Relaxed structures: Os4Al

Superlattices of Os4Al and Os4Ga were built with (001) interfaces. Each has n planes of Al and then n of Ga, and n was varied. Each stands free: its atoms and lattice relaxed, so the two kinds of layer share one in-plane lattice. The two pure crystals are given unstrained, in the same structure.

Os4Al (I4/m), relaxed in r2SCAN (VASP):
{"group": "I4/m", "cell": {"a": 6.065, "c": 3.83}, "sites": [["Al", "2a", 0, 0, 0], ["Os", "8h", 0.102, 0.6951, 0.5]]}

Os4Al (I4/m), relaxed in optPBE-vdW (VASP):
{"group": "I4/m", "cell": {"a": 6.123, "c": 3.868}, "sites": [["Al", "2a", 0, 0, 0], ["Os", "8h", 0.1022, 0.6951, 0.5]]}

Os8AlGa (P4/m), 1 + 1 superlattice, relaxed in PBEsol (GPAW):
{"group": "P4/m", "cell": {"a": 6.044, "c": 3.815}, "sites": [["Al", "1d", 0.5, 0.5, 0.5], ["Ga", "1a", 0, 0, 0], ["Os", "4j", 0.1961, 0.4006, 0], ["Os", "4k", 0.1022, 0.6936, 0.5]]}

Os8AlGa (P4/m), 1 + 1 superlattice, relaxed in optPBE-vdW (VASP):
{"group": "P4/m", "cell": {"a": 6.132, "c": 3.869}, "sites": [["Al", "1d", 0.5, 0.5, 0.5], ["Ga", "1a", 0, 0, 0], ["Os", "4j", 0.1966, 0.4004, 0], ["Os", "4k", 0.1029, 0.6933, 0.5]]}

Os8AlGa (P4/n), 2 + 2 superlattice, relaxed in PBEsol (GPAW):
{"group": "P4/n", "origin": 2, "cell": {"a": 6.044, "c": 7.631}, "sites": [["Al", "2c", 0.25, 0.25, 0.6246], ["Ga", "2c", 0.25, 0.25, 0.1255], ["Os", "8g", 0.0542, 0.8505, 0.1256], ["Os", "8g", 0.056, 0.8511, 0.6244]]}

Os8AlGa (P4/n), 2 + 2 superlattice, relaxed in optPBE-vdW (VASP):
{"group": "P4/n", "origin": 2, "cell": {"a": 6.131, "c": 7.74}, "sites": [["Al", "2c", 0.25, 0.25, 0.6245], ["Ga", "2c", 0.25, 0.25, 0.1256], ["Os", "8g", 0.0539, 0.8507, 0.1257], ["Os", "8g", 0.0561, 0.8515, 0.6243]]}

Os4Ga (I4/m), relaxed in optPBE-vdW (VASP):
{"group": "I4/m", "cell": {"a": 6.136, "c": 3.875}, "sites": [["Ga", "2a", 0, 0, 0], ["Os", "8h", 0.1005, 0.695, 0.5]]}
